Computed properties of Fe14CoNi (I4/mmm)

Fe14CoNi was modelled from Fe7Co (P4/mmm) by replacing 50% of the Co by Ni in an ordered pattern.

Method
PBEsol: plane-wave DFT (VASP), gave the structure
SevenNet-0: machine-learned potential, relaxed for itself

Computing times, on virtual CPUs of a shared Intel Xeon server
Method | k-points | One run
PBEsol (VASP) | 6×6×6 | not given
rSCAN (VASP) | 6×6×6 | not given
SevenNet-0 | n/a | under 1 s on 1 CPU
PBEsol+DMFT (w2dynamics) | 6×6×6 | 20 min on 16 CPUs
One run is the wall time to compute the 16-atom cell from scratch, at fixed geometry with those k-points, plus any analysis of its bands, orbitals and charges, which differs between methods. DMFT's k-points and times are for primitive cells, which can have fewer atoms, and one run covers its bands and all the iterations of its loop.

The anisotropy is the energy with the spins across an axis, as a mean over such directions, less that with them along it. Here that axis is the crystal's main axis of symmetry. It is the spin-orbit part alone, with no dipolar or shape energy, for a perfectly ordered crystal at 0 K, from the magnetic force theorem on a finer k-mesh than the one listed (in the first method, 13×13×13). In tests on 17 metals, PBEsol gave the measured sign for 16, but came within a factor of two for only 10. The spins were started parallel, and another order may lie lower.

Structure
The crystal is tetragonal (I4/mmm). Its primitive cell in POSCAR format:
Fe14CoNi
1.0
-3.9582 3.9582 0
-3.9582 -3.9582 0
3.9582 0 5.6082
Fe Ni Co
14 1 1
Direct
0 0 0
0.5 0.5 0
0.25 0.25 0.5
0.75 0.75 0.5
0.0018 0.5018 0.0037
0.4982 0.9982 0.9963
0.3767 0.8767 0.2496
0.8729 0.3729 0.2496
0.6271 0.1271 0.7504
0.1233 0.6233 0.7504
0.8729 0.8767 0.2496
0.3767 0.3729 0.2496
0.1233 0.1271 0.7504
0.6271 0.6233 0.7504
0.25 0.75 0.5
0.75 0.25 0.5

Properties
Formation energy (eV/atom): PBEsol gives 0.014, SevenNet-0 gives −0.053
Spin moment per atom (μB): PBEsol gives 2.22
Volume per atom (Å³): PBEsol gives 10.98, SevenNet-0 gives 11.50
Magnetocrystalline anisotropy (positive for an easy axis), in meV/atom: PBEsol gives −0.016

It has no band gap in PBEsol, and the states at the Fermi level are mainly Fe d. LDA in the program GPAW has no result, as it didn't converge within the allowed steps. Dynamical mean-field theory (PBEsol+DMFT in w2dynamics; U = 7.3 eV and J = 0.88 eV on Co d; U = 6.6 eV and J = 0.82 eV on Fe d; U = 8.5 eV and J = 0.93 eV on Ni d) describes the paramagnet at 600 K. Such results depend on U and J. The paramagnet is a bad metal, in which d electrons of Fe scatter too strongly to form quasiparticles, so it has no mass enhancement. It has unscreened d moments of up to 1.8 μB.

Stability
At 0 K, SevenNet-0 finds no imaginary vibration at the zone centre.